Relaxed structures: Y2Pd6P3

In Y2Pd6P3, one Y atom in 6 was replaced by Hf or Ta. All runs used one cell of 33 atoms, in which the atoms and the lattice relaxed.

Hf substituting for Y in Y2Pd6P3 (P31m), 1 in 6, relaxed in r2SCAN:
{"group": "R3", "cell": {"a": 12.499, "c": 12.346}, "sites": [["Hf", "3a", 0, 0, 0.0009], ["P", "9b", 0.2086, 0.0871, 0.1654], ["P", "9b", 0.2088, 0.0876, 0.8338], ["P", "9b", 0.211, 0.4551, 0.1672], ["Pd", "9b", 0.1027, 0.5618, 0.1675], ["Pd", "9b", 0.1035, 0.8747, 0.1649], ["Pd", "9b", 0.1041, 0.5623, 0.501], ["Pd", "9b", 0.1416, 0.7365, 0.334], ["Pd", "9b", 0.1449, 0.7388, 0.9991], ["Pd", "9b", 0.1473, 0.7353, 0.6666], ["Y", "3a", 0, 0, 0.3348], ["Y", "3a", 0, 0, 0.6661], ["Y", "9b", 0, 0.3329, 0.6665]]}

Hf substituting for Y in Y2Pd6P3 (P31m), 1 in 6, relaxed in PBEsol:
{"group": "R3", "cell": {"a": 12.411, "c": 12.206}, "sites": [["Hf", "3a", 0, 0, 0.0003], ["P", "9b", 0.2085, 0.0865, 0.1656], ["P", "9b", 0.2086, 0.087, 0.8338], ["P", "9b", 0.2108, 0.4558, 0.167], ["Pd", "9b", 0.1024, 0.5623, 0.1674], ["Pd", "9b", 0.1032, 0.8738, 0.1649], ["Pd", "9b", 0.1037, 0.5627, 0.5012], ["Pd", "9b", 0.1414, 0.7366, 0.3339], ["Pd", "9b", 0.144, 0.7382, 0.9992], ["Pd", "9b", 0.146, 0.7358, 0.6667], ["Y", "3a", 0, 0, 0.3343], ["Y", "3a", 0, 0, 0.6665], ["Y", "9b", 0.0003, 0.3336, 0.3333]]}

Ta substituting for Y in Y2Pd6P3 (P31m), 1 in 6, relaxed in r2SCAN:
{"group": "R3", "cell": {"a": 12.453, "c": 12.509}, "sites": [["P", "9b", 0.2006, 0.0805, 0.1646], ["P", "9b", 0.2032, 0.0864, 0.5045], ["P", "9b", 0.2086, 0.4529, 0.5033], ["Pd", "9b", 0.0852, 0.5547, 0.8286], ["Pd", "9b", 0.098, 0.5589, 0.5048], ["Pd", "9b", 0.1031, 0.8738, 0.5052], ["Pd", "9b", 0.1409, 0.7337, 0.6698], ["Pd", "9b", 0.143, 0.7386, 0.3385], ["Pd", "9b", 0.1592, 0.7301, 0.0009], ["Ta", "3a", 0, 0, 0.2624], ["Y", "3a", 0, 0, 0.6722], ["Y", "3a", 0, 0, 0.9927], ["Y", "9b", 0.0009, 0.3336, 0.0024]]}

Ta substituting for Y in Y2Pd6P3 (P31m), 1 in 6, relaxed in PBEsol:
{"group": "R3", "cell": {"a": 12.375, "c": 12.311}, "sites": [["P", "9b", 0.2014, 0.0811, 0.8348], ["P", "9b", 0.2036, 0.0861, 0.172], ["P", "9b", 0.2093, 0.4544, 0.1719], ["Pd", "9b", 0.0882, 0.556, 0.4986], ["Pd", "9b", 0.0986, 0.5598, 0.1731], ["Pd", "9b", 0.1034, 0.8736, 0.1718], ["Pd", "9b", 0.1409, 0.7342, 0.3385], ["Pd", "9b", 0.1427, 0.7378, 0.0062], ["Pd", "9b", 0.1541, 0.7315, 0.6695], ["Ta", "3a", 0, 0, 0.9398], ["Y", "3a", 0, 0, 0.3403], ["Y", "3a", 0, 0, 0.6649], ["Y", "9b", 0, 0.3335, 0.3379]]}
